Relaxed structures: IrCoAl2

The outermost plane of Al on both faces of a (110) film of IrCoAl2 was replaced by Si, Cu or Ge. The film has 40 atoms in its cell. They relaxed, at the in-plane lattice that an earlier step gave it.

A (110) film of IrCoAl2, about 10 Å thick, spin-polarized, relaxed in PBEsol:
40
Lattice="11.5618 0 0 0 4.1362 0 0 0 21.2725" pbc="T T F"
Al 5.781 2.068 6.302
Al 2.753 2.068 6.396
Al 8.808 2.068 6.396
Ir 4.243 0 6.544
Ir 7.319 0 6.544
Al 0 2.068 6.503
Co 1.357 0 6.669
Co 10.204 0 6.669
Al 5.781 0 8.507
Al 0 0 8.618
Al 2.754 0 8.565
Al 8.808 0 8.565
Co 1.386 2.068 8.618
Ir 4.271 2.068 8.585
Ir 7.291 2.068 8.585
Co 10.176 2.068 8.618
Co 1.391 0 10.636
Ir 4.278 0 10.636
Ir 7.284 0 10.636
Co 10.17 0 10.636
Al 0 2.068 10.636
Al 2.749 2.068 10.636
Al 5.781 2.068 10.636
Al 8.813 2.068 10.636
Al 0 0 12.655
Al 2.754 0 12.708
Al 8.808 0 12.708
Co 1.386 2.068 12.654
Ir 4.271 2.068 12.688
Ir 7.291 2.068 12.688
Co 10.176 2.068 12.654
Al 5.781 0 12.766
Co 1.357 0 14.603
Co 10.204 0 14.603
Ir 4.243 0 14.728
Ir 7.319 0 14.728
Al 0 2.068 14.769
Al 2.753 2.068 14.876
Al 8.808 2.068 14.876
Al 5.781 2.068 14.97

A (110) film of IrCoAl2, about 10 Å thick, spin-polarized, relaxed in r2SCAN (doubtful):
40
Lattice="11.5618 0 0 0 4.1362 0 0 0 21.2725" pbc="T T F"
Al 5.781 2.068 6.297
Al 2.804 2.068 6.416
Al 8.758 2.068 6.416
Ir 4.268 0 6.52
Ir 7.294 0 6.52
Co 1.386 0 6.587
Co 10.176 0 6.587
Al 0 2.068 6.574
Al 2.761 0 8.547
Al 5.781 0 8.505
Al 8.801 0 8.547
Al 0 0 8.586
Co 1.396 2.068 8.62
Ir 4.273 2.068 8.587
Ir 7.289 2.068 8.587
Co 10.166 2.068 8.62
Co 1.393 0 10.636
Ir 4.278 0 10.636
Ir 7.284 0 10.636
Co 10.169 0 10.636
Al 0 2.068 10.636
Al 2.75 2.068 10.636
Al 5.781 2.068 10.636
Al 8.812 2.068 10.636
Al 0 0 12.687
Al 2.761 0 12.725
Al 8.801 0 12.725
Co 1.396 2.068 12.653
Ir 4.273 2.068 12.685
Ir 7.289 2.068 12.685
Co 10.166 2.068 12.653
Al 5.781 0 12.767
Co 1.386 0 14.685
Co 10.176 0 14.685
Al 0 2.068 14.698
Ir 4.268 0 14.752
Ir 7.294 0 14.752
Al 2.804 2.068 14.856
Al 8.758 2.068 14.856
Al 5.781 2.068 14.975

A (110) film of IrCoAl2, about 10 Å thick, with Si for the outermost Al, relaxed in PBEsol:
40
Lattice="11.5618 0 0 0 4.1362 0 0 0 21.6697" pbc="T T F"
Si 5.781 2.068 6.618
Ir 4.271 0 6.747
Ir 7.291 0 6.747
Al 0 2.068 6.705
Si 2.721 2.068 6.71
Si 8.841 2.068 6.71
Co 1.501 0 6.842
Co 10.06 0 6.842
Al 0 0 8.748
Al 5.781 0 8.735
Ir 4.28 2.068 8.747
Ir 7.281 2.068 8.747
Al 2.752 0 8.801
Al 8.81 0 8.801
Co 1.405 2.068 8.784
Co 10.156 2.068 8.784
Co 1.375 0 10.835
Ir 4.279 0 10.835
Ir 7.283 0 10.835
Co 10.187 0 10.835
Al 0 2.068 10.835
Al 2.73 2.068 10.835
Al 5.781 2.068 10.835
Al 8.831 2.068 10.835
Al 0 0 12.922
Al 2.752 0 12.869
Al 5.781 0 12.935
Al 8.81 0 12.869
Co 1.405 2.068 12.886
Ir 4.28 2.068 12.923
Ir 7.281 2.068 12.923
Co 10.156 2.068 12.886
Co 1.501 0 14.828
Co 10.06 0 14.828
Ir 4.271 0 14.923
Ir 7.291 0 14.923
Al 0 2.068 14.965
Si 2.721 2.068 14.96
Si 8.841 2.068 14.96
Si 5.781 2.068 15.051

A (110) film of IrCoAl2, about 10 Å thick, with Si for the outermost Al, relaxed in r2SCAN:
40
Lattice="11.5618 0 0 0 4.1362 0 0 0 21.6697" pbc="T T F"
Si 5.781 2.068 6.626
Ir 4.252 0 6.739
Ir 7.309 0 6.739
Al 0 2.068 6.716
Si 2.708 2.068 6.683
Si 8.854 2.068 6.683
Co 1.498 0 6.85
Co 10.064 0 6.85
Al 5.781 0 8.72
Ir 4.279 2.068 8.741
Ir 7.283 2.068 8.741
Al 0 0 8.751
Al 2.757 0 8.798
Al 8.805 0 8.798
Co 1.407 2.068 8.79
Co 10.155 2.068 8.79
Co 1.38 0 10.835
Ir 4.28 0 10.835
Ir 7.281 0 10.835
Co 10.182 0 10.835
Al 0 2.068 10.835
Al 2.738 2.068 10.835
Al 5.781 2.068 10.835
Al 8.824 2.068 10.835
Al 0 0 12.918
Al 2.757 0 12.872
Al 5.781 0 12.95
Al 8.805 0 12.872
Co 1.407 2.068 12.88
Ir 4.279 2.068 12.928
Ir 7.283 2.068 12.928
Co 10.155 2.068 12.88
Co 1.498 0 14.82
Co 10.064 0 14.82
Ir 4.252 0 14.93
Ir 7.309 0 14.93
Al 0 2.068 14.954
Si 2.708 2.068 14.986
Si 5.781 2.068 15.044
Si 8.854 2.068 14.986

A (110) film of IrCoAl2, about 10 Å thick, with Cu for the outermost Al, spin-polarized, relaxed in PBEsol:
40
Lattice="11.5618 0 0 0 4.1362 0 0 0 21.6697" pbc="T T F"
Cu 5.781 2.068 6.616
Al 0 2.068 6.731
Cu 2.697 2.068 6.683
Cu 8.865 2.068 6.683
Ir 4.207 0 6.808
Ir 7.354 0 6.808
Co 1.38 0 6.857
Co 10.182 0 6.857
Al 5.781 0 8.713
Al 0 0 8.813
Al 2.751 0 8.786
Al 8.811 0 8.786
Co 1.37 2.068 8.819
Ir 4.251 2.068 8.774
Ir 7.31 2.068 8.774
Co 10.192 2.068 8.819
Co 1.387 0 10.835
Ir 4.282 0 10.835
Ir 7.28 0 10.835
Co 10.175 0 10.835
Al 0 2.068 10.835
Al 2.766 2.068 10.835
Al 5.781 2.068 10.835
Al 8.796 2.068 10.835
Al 0 0 12.856
Al 2.751 0 12.883
Al 8.811 0 12.883
Co 1.37 2.068 12.85
Ir 4.251 2.068 12.896
Ir 7.31 2.068 12.896
Co 10.192 2.068 12.85
Al 5.781 0 12.956
Co 1.38 0 14.813
Co 10.182 0 14.813
Ir 4.207 0 14.861
Ir 7.354 0 14.861
Al 0 2.068 14.939
Cu 2.697 2.068 14.986
Cu 8.865 2.068 14.986
Cu 5.781 2.068 15.054

A (110) film of IrCoAl2, about 10 Å thick, with Cu for the outermost Al, spin-polarized, relaxed in r2SCAN (doubtful):
40
Lattice="11.5618 0 0 0 4.1362 0 0 0 21.6697" pbc="T T F"
Cu 5.781 2.068 6.589
Al 0 2.068 6.716
Cu 2.717 2.068 6.656
Cu 8.845 2.068 6.656
Co 1.354 0 6.782
Ir 4.227 0 6.784
Ir 7.335 0 6.784
Co 10.208 0 6.782
Al 5.781 0 8.712
Al 0 0 8.84
Al 2.767 0 8.766
Al 8.795 0 8.766
Co 1.373 2.068 8.806
Ir 4.251 2.068 8.771
Ir 7.311 2.068 8.771
Co 10.189 2.068 8.806
Co 1.397 0 10.835
Ir 4.28 0 10.835
Ir 7.282 0 10.835
Co 10.165 0 10.835
Al 0 2.068 10.835
Al 2.77 2.068 10.835
Al 5.781 2.068 10.835
Al 8.792 2.068 10.835
Al 0 0 12.83
Al 2.767 0 12.904
Al 8.795 0 12.904
Co 1.373 2.068 12.863
Ir 4.251 2.068 12.899
Ir 7.311 2.068 12.899
Co 10.189 2.068 12.863
Al 5.781 0 12.958
Co 1.354 0 14.888
Ir 4.227 0 14.886
Ir 7.335 0 14.886
Co 10.208 0 14.888
Al 0 2.068 14.954
Cu 2.717 2.068 15.013
Cu 8.845 2.068 15.013
Cu 5.781 2.068 15.081

A (110) film of IrCoAl2, about 10 Å thick, with Ge for the outermost Al, relaxed in PBEsol:
40
Lattice="11.5618 0 0 0 4.1362 0 0 0 21.6697" pbc="T T F"
Ge 2.687 2.068 6.508
Ge 5.781 2.068 6.453
Ge 8.875 2.068 6.508
Ir 4.243 0 6.74
Ir 7.319 0 6.74
Al 0 2.068 6.762
Co 1.471 0 6.853
Co 10.091 0 6.853
Al 5.781 0 8.726
Al 0 0 8.773
Al 2.757 0 8.805
Al 8.804 0 8.805
Co 1.401 2.068 8.806
Ir 4.272 2.068 8.756
Ir 7.29 2.068 8.756
Co 10.161 2.068 8.806
Co 1.38 0 10.835
Ir 4.283 0 10.835
Ir 7.279 0 10.835
Co 10.182 0 10.835
Al 0 2.068 10.835
Al 2.748 2.068 10.835
Al 5.781 2.068 10.835
Al 8.814 2.068 10.835
Al 0 0 12.896
Al 2.757 0 12.864
Al 5.781 0 12.943
Al 8.804 0 12.864
Co 1.401 2.068 12.864
Ir 4.272 2.068 12.913
Ir 7.29 2.068 12.913
Co 10.161 2.068 12.864
Co 1.471 0 14.817
Co 10.091 0 14.817
Ir 4.243 0 14.929
Ir 7.319 0 14.929
Al 0 2.068 14.907
Ge 2.687 2.068 15.162
Ge 5.781 2.068 15.217
Ge 8.875 2.068 15.162

A (110) film of IrCoAl2, about 10 Å thick, with Ge for the outermost Al, relaxed in r2SCAN:
40
Lattice="11.5618 0 0 0 4.1362 0 0 0 21.6697" pbc="T T F"
Ge 2.668 2.068 6.455
Ge 5.781 2.068 6.476
Ge 8.894 2.068 6.455
Ir 4.211 0 6.731
Ir 7.35 0 6.731
Al 0 2.068 6.777
Co 1.468 0 6.86
Co 10.093 0 6.86
Al 5.781 0 8.709
Al 0 0 8.776
Al 2.762 0 8.805
Al 8.799 0 8.805
Co 1.402 2.068 8.813
Ir 4.272 2.068 8.752
Ir 7.29 2.068 8.752
Co 10.16 2.068 8.813
Co 1.382 0 10.835
Ir 4.284 0 10.835
Ir 7.277 0 10.835
Co 10.179 0 10.835
Al 0 2.068 10.835
Al 2.756 2.068 10.835
Al 5.781 2.068 10.835
Al 8.806 2.068 10.835
Al 0 0 12.894
Al 2.762 0 12.864
Al 8.799 0 12.864
Co 1.402 2.068 12.857
Ir 4.272 2.068 12.917
Ir 7.29 2.068 12.917
Co 10.16 2.068 12.857
Al 5.781 0 12.961
Co 1.468 0 14.81
Co 10.093 0 14.81
Ir 4.211 0 14.939
Ir 7.35 0 14.939
Al 0 2.068 14.893
Ge 2.668 2.068 15.215
Ge 5.781 2.068 15.194
Ge 8.894 2.068 15.215
